Crystal record: Rb2MgICl3 (Immm)

Rb2MgICl3 was derived from Cs2MgI4 (I4/mmm) by replacing Cs by Rb, then replacing 75% of the I by Cl in an ordered pattern.

Structure relaxed by r2SCAN in our DFT code. Also run on that structure: the hybrid HSE06 (our DFT code) and AK13 (VASP). Relaxed separately: PBEsol (our DFT code).

Computing times, on virtual CPUs of a shared AMD EPYC server
Method | k-points | One run
r2SCAN (our DFT code) | 4×4×4 | 31 s on 1 CPU
PBEsol (our DFT code) | 4×4×4 | 19 s on 1 CPU
AK13 (VASP) | 4×4×4 | not given
r2SCAN+D3(BJ)-ATM (our DFT code) | 4×4×4 | 17 s on 1 CPU
HSE06 (our DFT code) | 3×3×3 | 35 s on 1 CPU
HSE06+BSE (VASP) | 5×5×5 | not given
One run is the wall time to compute the 7-atom cell from scratch, at fixed geometry with those k-points, plus any analysis of its bands, orbitals and charges, which differs between methods. The time of a method with +BSE in its name includes its semilocal bands and screening, but not the run whose gap it borrows.

A machine-learned potential finds that this structure, once disturbed, distorts and gains at least 31 meV per atom. Spin-orbit coupling is left out of the properties listed below, though the crystal holds I. The formation energy's elemental references include the I2 molecule. AK13 is Armiento and Kümmel's GGA for exchange, whose potential mimics the derivative discontinuity, with no correlation.

The crystal is orthorhombic (Immm). Its primitive cell in POSCAR format:
Rb2MgICl3
1.0
0 -5.0504 0
-5.7276 0 0
2.8638 -2.5252 -8.2295
Mg Cl I Rb
1 3 1 2
Direct
0 0 0
0.5 0 0
0.1526 0.8474 0.6948
0.8474 0.1526 0.3052
0 0.5 0
0.3484 0.6516 0.3032
0.6516 0.3484 0.6968

Mg has 4 Cl at 2.51 to 2.53 and 2 I at 2.86 Å.

Property | r2SCAN | HSE06 | PBEsol | AK13
Band gap (eV) | 4.58 | 5.03 | 3.91 | 6.10
Formation energy (eV/atom) | −2.018 | n/a | −1.806 | n/a
Volume per atom (Å³) | 34.01 | n/a | 33.15 | n/a
Harmonic-mean electron mass (m_e) | 0.402 | n/a | 0.373 | 0.754
Harmonic-mean hole mass (m_e) | 1.31 | n/a | 1.23 | 1.83
Mean electronic permittivity | 2.58 | n/a | 2.78 | 2.29

In r2SCAN the gap is indirect; the valence edge is mainly I p and Cl p. Excitons were added by the Bethe-Salpeter equation (HSE06+BSE, in VASP), on PBEsol bands moved rigidly to the gap of HSE06. In tests, such excitons' binding energies lay up to 35% above those of published calculations. The ions are held still. In a polar crystal their screening weakens the real binding, at times severalfold if it is well under 1 eV. The equation's k-mesh and limited bands can put its refractive index 5% off, or 10% near the absorption edge. HSE06's gap is often 1 to 3 eV too narrow in a wide-gap crystal, and about 1 eV in a thin film, which puts the excitons too low by as much, and an index up to 15% too high. In HSE06+BSE, the lowest direct exciton's binding energy is 0.75 eV, the lowest bright exciton's energy is 4.53 eV and the mean refractive index at 589 nm is 1.82. The binding energy counts from the smallest direct gap, and that exciton is bright.

At 0 K, r2SCAN finds it unstable, with imaginary vibration at the zone centre (down to 36i cm⁻¹).